Relaxed structures: YScAlN3

In YScAlN3, every Sc atom was replaced by Ga or In. Each began in the structure of YScAlN3, and the atoms and the lattice relaxed within its symmetry.

YScAlN3 (Imm2), unstable to distortion according to a learned potential, relaxed in PBE (VASP):
{"group": "Imm2", "cell": {"a": 3.167, "b": 4.681, "c": 9.523}, "sites": [["Al", "2a", 0, 0, 0.998], ["N", "2b", 0, 0.5, 0.3541], ["N", "2b", 0, 0.5, 0.6562], ["N", "2b", 0, 0.5, 0.9896], ["Sc", "2a", 0, 0, 0.3351], ["Y", "2a", 0, 0, 0.6669]]}

YInAlN3 (Imm2), unstable to distortion according to a learned potential, relaxed in PBE (VASP):
{"group": "Imm2", "cell": {"a": 3.213, "b": 4.725, "c": 9.648}, "sites": [["Al", "2a", 0, 0, 0], ["In", "2a", 0, 0, 0.3358], ["N", "2b", 0, 0.5, 0.3555], ["N", "2b", 0, 0.5, 0.6442], ["N", "2b", 0, 0.5, 0.9967], ["Y", "2a", 0, 0, 0.6678]]}

YGaAlN3 (Imm2), held on the lattice of YScAlN3, relaxed in PBE (VASP):
{"group": "Imm2", "cell": {"a": 3.167, "b": 4.681, "c": 9.523}, "sites": [["Al", "2a", 0, 0, 0.9997], ["Ga", "2a", 0, 0, 0.3447], ["N", "2b", 0, 0.5, 0.3544], ["N", "2b", 0, 0.5, 0.6479], ["N", "2b", 0, 0.5, 0.981], ["Y", "2a", 0, 0, 0.6723]]}
